Sc2BiSb (P3m1)

This crystal was derived from ScSb (P63/mmc) by making a 2 + 2 superlattice of Sb and Bi (0001) planes.

r2SCAN: meta-GGA DFT (VASP), gave the structure
HSE06: hybrid DFT (VASP), at the r2SCAN geometry
PBEsol: plane-wave DFT (VASP), relaxed for itself
MACE-MPA-0: machine-learned potential, relaxed for itself

Computing times, on virtual CPUs of a shared Intel Xeon server
Method | k-points | One run
r2SCAN (VASP) | 11×11×3 | not given
r2SCAN (GPAW) | 11×11×3 | 7.2 min on 8 CPUs
PBEsol (VASP) | 11×11×3 | not given
LAK (VASP) | 11×11×3 | not given
mBEEF (VASP) | 11×11×3 | not given
HSE06 (VASP) | 12×12×4 | not given
MACE-MPA-0 | n/a | under 1 s on 1 CPU
One run is the wall time to compute the 8-atom cell from scratch, at fixed geometry with those k-points, plus any analysis of its bands, orbitals and charges, which differs between methods. HSE06 (VASP) takes its exact exchange from every second k-point along each axis.

HSE06 tends to make a metal's bands too wide and its moments too large, so a GGA is often nearer to measurement. The density of states is a broadened average over interpolated bands, and can be 20% or more from the value at the Fermi level itself.

The crystal is trigonal (P3m1). Its primitive cell in POSCAR format:
Sc2BiSb
1.0
4.2091 0 0
-2.1046 3.6452 0
0 0 13.8769
Sc Bi Sb
4 2 2
Direct
0.3333 0.6667 0.6221
0.6667 0.3333 0.3828
0.6667 0.3333 0.1231
0.3333 0.6667 0.8721
0 0 0.9981
0.3333 0.6667 0.2523
0 0 0.5018
0.6667 0.3333 0.7477

Property | Method and value
Formation energy (eV/atom) | r2SCAN gives −0.996, PBEsol gives −0.854, MACE-MPA-0 gives −0.808
Volume per atom (Å³) | r2SCAN gives 26.61, PBEsol gives 25.62, MACE-MPA-0 gives 26.65
Bulk modulus (GPa) | MACE-MPA-0 gives 61
Density of states within 0.4 eV of E_F (states/eV per atom) | r2SCAN gives 0.21, HSE06 gives 0.15, PBEsol gives 0.28

It has no band gap in r2SCAN, and the states at the Fermi level are mainly Sc d. It has none in HSE06 either.

At 0 K, MACE-MPA-0 finds no imaginary vibration in a supercell of 32 atoms.